Computed properties of Ta4MoCr (P4/mmm)

The starting structure is a calculated one from the Alexandria database (agm005935296).

Structure relaxed by r2SCAN in our DFT code. Also run on that structure: the hybrid HSE06 (our DFT code). Relaxed separately: PBEsol (our DFT code) and the machine-learned potential PET-OMat-S.

Computing times, on virtual CPUs of a shared AMD EPYC server
Method | k-points | One run
r2SCAN (our DFT code) | 11×11×4 | 45 s on 1 CPU
r2SCAN (VASP) | 11×11×4 | not given
PBEsol (our DFT code) | 11×11×4 | 31 s on 1 CPU
r2SCAN+rVV10 (our DFT code) | 11×11×4 | 31 s on 1 CPU
HSE06 (our DFT code) | 10×10×4 | 1.7 min on 6 CPUs
HSE03 (our DFT code) | 10×10×4 | 98 s on 6 CPUs
PET-OMat-S | n/a | under 1 s on 1 CPU
One run is the wall time to compute the 6-atom cell from scratch, at fixed geometry with those k-points, plus any analysis of its bands, orbitals and charges, which differs between methods.

The properties listed below are for a state with no moment on Cr. HSE06 tends to make a metal's bands too wide and its moments too large, so a GGA is often nearer to measurement. The density of states is a broadened average over interpolated bands, and can be 20% or more from the value at the Fermi level itself.

The crystal is tetragonal (P4/mmm). Its primitive cell in POSCAR format:
Ta4MoCr
1.0
3.1828 0 0
0 3.1828 0
0 0 9.7552
Cr Mo Ta
1 1 4
Direct
0.5 0.5 0.5
0 0 0
0 0 0.3477
0 0 0.6523
0.5 0.5 0.1623
0.5 0.5 0.8377

Property | r2SCAN | HSE06 | PBEsol | PET-OMat-S
Formation energy (eV/atom) | −0.033 | n/a | −0.064 | −0.075
Volume per atom (Å³) | 16.47 | n/a | 16.14 | 16.69
Bulk modulus (GPa) | n/a | n/a | 226 | 206
Density of states at E_F (states/eV per atom) | 1.01 | 0.86 | 1.02 | n/a
Shear modulus (GPa) | n/a | n/a | 55 | 53
Debye temperature from elasticity (K) | n/a | n/a | 256 | 251
Highest phonon at Γ (cm⁻¹) | n/a | n/a | 246 | 243

It has no band gap in r2SCAN, and the states at the Fermi level are mainly Ta d and Cr d. It has none in HSE06 or HSE03 either.

At 0 K, PBEsol finds no imaginary vibration at the zone centre.